Orthorhombic In2TaAsO8 from first principles

In2TaAsO8 was built from Ga2TaSbO8 (Cmmm) by replacing Sb by As, then replacing Ga by In.

The DFT code relaxed the cell in r2SCAN, with the DFT code's soft PAW datasets, plane waves to 500 eV, Gaussian smearing of 0.02 eV. A copy was also relaxed with the hybrid HSE06, PBEsol and the machine-learned potential SevenNet-l3i5.

Computing times, on virtual CPUs of a shared AMD EPYC server
Method | k-points | One run
r2SCAN | 6×6×4 | 46 s on 1 CPU
PBEsol | 6×6×4 | 27 s on 1 CPU
r2SCAN+D3(BJ) | 6×6×4 | 30 s on 1 CPU
HSE06 | 4×4×3 | 90 s on 1 CPU
HISS | 4×4×3 | 82 s on 1 CPU
SevenNet-l3i5 | n/a | under 1 s on 1 CPU
One run is the wall time to compute the 12-atom cell from scratch, at fixed geometry with those k-points, plus any analysis of its bands, orbitals and charges, which differs between methods. Semilocal runs correct the energies, forces and stresses of HSE06 and HISS for a coarse k-mesh, and a single run's time leaves them out.

The HSE06 k-mesh is coarse, which can put its gap about 0.05 eV off.

data_In2TaAsO8
_symmetry_space_group_name_H-M 'Cmmm'
_symmetry_Int_Tables_number 65
_cell_length_a 6.592
_cell_length_b 6.844
_cell_length_c 6.192
_cell_angle_alpha 90
_cell_angle_beta 90
_cell_angle_gamma 90
loop_
_atom_site_label
_atom_site_fract_x
_atom_site_fract_y
_atom_site_fract_z
O1 0.2068 0 0
O2 0.2272 0 0.5
O3 0 0.3222 0.2643
In1 0 0 0.2569
As1 0 0.5 0.5
Ta1 0 0.5 0

Ta has 6 O at 1.93 to 2.04 Å; In has 6 O at 2.09 to 2.21 Å; As has 6 O at 1.80 to 1.90 Å.

At 0 K, r2SCAN finds it unstable, with imaginary vibration at the zone centre (down to 73i cm⁻¹).

Property | r2SCAN | HSE06 | PBEsol | SevenNet-l3i5
Band gap (eV) | 1.64 | 2.87 | 1.00 | n/a
Formation energy (eV/atom) | −1.982 | −1.818 | −1.821 | −1.759
Volume per atom (Å³) | 11.64 | 11.59 | 11.68 | 12.13
Bulk modulus (GPa) | n/a | 201 | 188 | 171
Harmonic-mean hole mass (m_e) | 1.91 | 1.86 | 1.89 | n/a
Long-wavelength refractive index | 2.15 | n/a | n/a | n/a
Shear modulus (GPa) | n/a | 93 | 82 | 76

In r2SCAN the valence edge is mainly O p. The hybrid HISS in a DFT program disagrees on the band gap, giving 3.87 eV.